Monoclinic MgTi5N6 from first principles

The starting structure is a calculated one from the Alexandria database (agm006135391).

How was it computed?
We optimised the atoms and lattice with plane-wave r2SCAN in our DFT code, keeping the symmetry. We then ran the hybrid HSE06 (our DFT code) on the result. For comparison we relaxed it with PBEsol (our DFT code).

Computing times, on virtual CPUs of a shared AMD EPYC server
Method | k-points | One run
r2SCAN (our DFT code) | 7×7×6 | 57 s on 1 CPU
r2SCAN (VASP) | 7×7×6 | not given
PBEsol (our DFT code) | 7×7×6 | 47 s on 1 CPU
r2SCAN (our DFT code, second run) | 7×7×6 | 50 s on 1 CPU
HSE06 (our DFT code) | 7×7×6 | 99 s on 6 CPUs
HSE12s (our DFT code) | 7×7×6 | 95 s on 6 CPUs
One run is the wall time to compute the 12-atom cell from scratch, at fixed geometry with those k-points, plus any analysis of its bands, orbitals and charges, which differs between methods.

HSE06 tends to make a metal's bands too wide and its moments too large, so a GGA is often nearer to measurement. The density of states is a broadened average over interpolated bands, and can be 20% or more from the value at the Fermi level itself.

Where are the atoms?
The crystal is monoclinic (C2/m). Its primitive cell in POSCAR format:
MgTi5N6
1.0
2.5941 -4.4882 0.0006
2.5941 4.4882 0.0006
-1.7378 0 4.8926
N Mg Ti
6 1 5
Direct
0.2513 0.2513 0.7515
0.7487 0.7487 0.2485
0.9155 0.5803 0.7458
0.0845 0.4197 0.2542
0.4197 0.0845 0.2542
0.5803 0.9155 0.7458
0 0 0
0.5 0.5 0.5
0.6655 0.3345 0
0.3345 0.6655 0
0.8369 0.1631 0.5
0.1631 0.8369 0.5

What does the calculation predict?
Property | Method and value
Formation energy (eV/atom) | r2SCAN gives −1.841, PBEsol gives −1.789
Volume per atom (Å³) | r2SCAN gives 9.49, PBEsol gives 9.33
Bulk modulus (GPa) | PBEsol gives 276
Density of states within 0.4 eV of E_F (states/eV per atom) | r2SCAN gives 0.32, HSE06 gives 0.26, PBEsol gives 0.32
Shear modulus (GPa) | PBEsol gives 200
Debye temperature from elasticity (K) | PBEsol gives 973

It has no band gap in r2SCAN, and the states at the Fermi level are mainly Ti d. It has none in HSE06 or HSE12s either. The machine-learned potential SevenNet-0 disagrees on the shear modulus, giving 137 GPa.

What is known of its stability?
At 0 K, PBEsol finds no imaginary vibration at the zone centre.